ZrAgGe (I4/mmm)

This crystal was derived from HfAgGe (I4/mmm; itself made from HfCuGe by substitution) by replacing Hf by Zr.

Method
Structure relaxed by PBEsol in the program VASP. Relaxed separately: the machine-learned potential PET-OMat-S.

Computing times, on virtual CPUs of a shared server
Method | k-points | One run
PBEsol (VASP) | 9×9×9 | not given
rSCAN (GPAW) | 9×9×9 | 9.4 min on 4 CPUs
PET-OMat-S | n/a | under 1 s on 1 CPU
One run is the wall time to compute the 6-atom cell from scratch, at fixed geometry with those k-points, plus any analysis of its bands, orbitals and charges, which differs between methods.

The density of states is a broadened average over interpolated bands, and can be 20% or more from the value at the Fermi level itself.

Structure
The crystal is tetragonal (I4/mmm). Its primitive cell in POSCAR format:
ZrAgGe
1.0
0 -3.8763 0
-3.8763 0 0
-1.9381 -1.9381 -7.1581
Ge Ag Zr
2 2 2
Direct
0.1379 0.1379 0.7241
0.8621 0.8621 0.2759
0 0.5 0
0.5 0 0
0.3276 0.3276 0.3448
0.6724 0.6724 0.6552

Properties
Formation energy (eV/atom): PBEsol gives −0.561, PET-OMat-S gives −0.470
Volume per atom (Å³): PBEsol gives 17.93, PET-OMat-S gives 18.75
Bulk modulus (GPa): PET-OMat-S gives 108
Density of states at E_F (states/eV per atom): PBEsol gives 0.28

It has no band gap in PBEsol, and the states at the Fermi level are mainly Zr d.

Stability
At 0 K, PET-OMat-S finds no imaginary vibration in a supercell of 24 atoms.